Relaxed structures: La2Ni3Si2

Films of La2Ni3Si2 with (001) faces were cut to different thicknesses. Each has the bulk's composition, and bare surfaces. Indices refer to the conventional cell of the ordered crystal (C2/m). The in-plane lattice was held at the bulk's, and all atoms relaxed.

The (001) surface of La2Ni3Si2 (C2/m), 5.9 Å film, relaxed in r2SCAN:
7
Lattice="5.8629 0.0125 0 -1.2083 3.5524 0 0 0 18.0255" pbc="T T F"
Ni 0.909 2.291 6.693
La 3.961 1.347 7.327
Si 1.033 0.351 7.828
Ni 1.336 2.436 9.013
Si 2.848 0.969 10.197
La 4.575 3.538 10.699
Ni 1.763 2.581 11.333

The (001) surface of La2Ni3Si2 (C2/m), 5.9 Å film, relaxed in PBEsol:
7
Lattice="5.7838 0 0 -1.1995 3.5265 0 0 0 18.0255" pbc="T T F"
Ni 0.897 2.272 6.686
La 3.91 1.33 7.345
Si 1.014 0.345 7.845
Ni 1.313 2.414 9.013
Si 2.811 0.956 10.18
La 4.5 3.498 10.68
Ni 1.729 2.555 11.339

The (001) surface of La2Ni3Si2 (C2/m), 17.8 Å film, relaxed in r2SCAN:
21
Lattice="5.8629 0.0125 0 -1.2083 3.5524 0 0 0 29.9125" pbc="T T F"
Ni 0.951 2.305 6.699
La 3.86 1.313 7.273
Si 1.006 0.342 7.765
Ni 1.338 2.437 9.049
Si 2.581 0.878 10.277
La 4.285 3.439 10.454
Ni 1.587 2.521 11.531
Ni 3.593 1.222 12.435
La 0.831 0.283 13.456
Si 2.556 2.851 13.685
Ni 3.881 1.32 14.956
Si 3.998 3.341 16.228
La 1.068 2.345 16.457
Ni 4.169 1.418 17.478
Ni 0.312 0.106 18.382
La 2.269 2.753 19.458
Si 5.181 1.762 19.636
Ni 0.561 0.191 20.864
Si 0.893 2.285 22.147
La 3.902 1.327 22.64
Ni 0.948 0.322 23.214

The (001) surface of La2Ni3Si2 (C2/m), 17.8 Å film, relaxed in PBEsol:
21
Lattice="5.7838 0 0 -1.1995 3.5265 0 0 0 29.9125" pbc="T T F"
Ni 0.987 2.303 6.724
La 3.86 1.313 7.343
Si 1.027 0.349 7.819
Ni 1.335 2.421 9.078
Si 2.585 0.879 10.297
La 4.255 3.415 10.483
Ni 1.56 2.498 11.557
Ni 3.583 1.219 12.443
La 0.83 0.282 13.476
Si 2.519 2.824 13.701
Ni 3.826 1.301 14.956
Si 3.933 3.305 16.211
La 1.038 2.32 16.437
Ni 4.068 1.384 17.47
Ni 0.308 0.105 18.355
La 2.197 2.714 19.43
Si 5.067 1.723 19.616
Ni 0.533 0.181 20.834
Si 0.841 2.253 22.094
La 3.792 1.29 22.57
Ni 0.881 0.3 23.188
